Orthorhombic Nb2TaMoSe8 from first principles

This crystal was built from Nb2WMoSe8 (Pmm2; itself made from WSe2 by substitution) by replacing W by Ta.

VASP relaxed the cell in r2SCAN+D3(BJ), with PBE PAW potentials (Se, Nb_sv, Mo_sv, Ta_pv), a 450 eV cutoff, Gaussian smearing of 0.1 eV. That geometry also served for LDA (GPAW). A copy was also relaxed with rev-vdW-DF2 (VASP).

Computing times, on virtual CPUs of a shared Intel Xeon server
Method | k-points | One run
r2SCAN+D3(BJ) (VASP) | 9×2×5 | not given
rev-vdW-DF2 (VASP) | 9×2×5 | not given
LDA (GPAW) | 9×2×5 | 2.6 min on 4 CPUs
SCAN (VASP) | 9×2×5 | not given
One run is the wall time to compute the 12-atom cell from scratch, at fixed geometry with those k-points, plus any analysis of its bands, orbitals and charges, which differs between methods.

The density of states is a broadened average over interpolated bands, and can be 20% or more from the value at the Fermi level itself.

The crystal is orthorhombic (Pmm2). Its primitive cell in extended XYZ format, in Å:
12
Lattice="3.4201 0 0 0 0 -12.9022 0 5.9337 0" pbc="T T T"
Se 1.71 4.929 -8.071
Se 1.71 0.974 -1.644
Se 1.71 4.929 -4.832
Se 1.71 0.974 -11.258
Se 0 1.998 -8.109
Se 0 3.962 -1.699
Se 0 1.998 -4.793
Se 0 3.962 -11.203
Nb 1.71 4.889 0
Nb 0 2.024 0
Mo 0 3.941 -6.451
Ta 1.71 1.023 -6.451

Property | r2SCAN+D3(BJ) | rev-vdW-DF2 | LDA
Formation energy (eV/atom) | −0.901 | −0.798 | n/a
Volume per atom (Å³) | 21.82 | 21.67 | n/a
Density of states within 0.4 eV of E_F (states/eV per atom) | 0.58 | 0.66 | 0.64

It has no band gap in r2SCAN+D3(BJ), and the states at the Fermi level are mainly Nb d and Se p. The tight-binding model GFN1-xTB has no result, as it relaxes the crystal to another structure.